Relaxed structures: YbIn

In YbIn, a fraction x of the Yb atoms was replaced by Gd. Every composition used one cell of 6 atoms with 3 of these sites, and the atoms and the lattice relaxed.

YbIn (Pm-3m), relaxed in PBEsol (our DFT code):
{"group": "Pm-3m", "cell": {"a": 3.728}, "sites": [["In", "1b", 0.5, 0.5, 0.5], ["Yb", "1a", 0, 0, 0]]}

Yb2GdIn3 (P-3m1), spin-polarized, unstable to distortion according to a learned potential, relaxed in r2SCAN (VASP):
{"group": "P-3m1", "cell": {"a": 5.333, "c": 6.534}, "sites": [["Gd", "1a", 0, 0, 0], ["In", "1b", 0, 0, 0.5], ["In", "2d", "1/3", "2/3", 0.1684], ["Yb", "2d", "1/3", "2/3", 0.6641]]}

YbGd2In3 (P-3m1), spin-polarized, unstable to distortion according to a learned potential, relaxed in r2SCAN (VASP):
{"group": "P-3m1", "cell": {"a": 5.342, "c": 6.553}, "sites": [["Gd", "2d", "1/3", "2/3", 0.1637], ["In", "1a", 0, 0, 0], ["In", "2d", "1/3", "2/3", 0.6608], ["Yb", "1b", 0, 0, 0.5]]}

GdIn (R-3m), spin-polarized, relaxed in PBEsol (our DFT code):
{"group": "R-3m", "cell": {"a": 5.293, "c": 6.48}, "sites": [["Gd", "3a", 0, 0, 0], ["In", "3b", 0, 0, 0.5]]}

GdIn (R-3m), spin-polarized, relaxed in r2SCAN (VASP):
{"group": "R-3m", "cell": {"a": 5.361, "c": 6.56}, "sites": [["Gd", "3a", 0, 0, 0], ["In", "3b", 0, 0, 0.5]]}
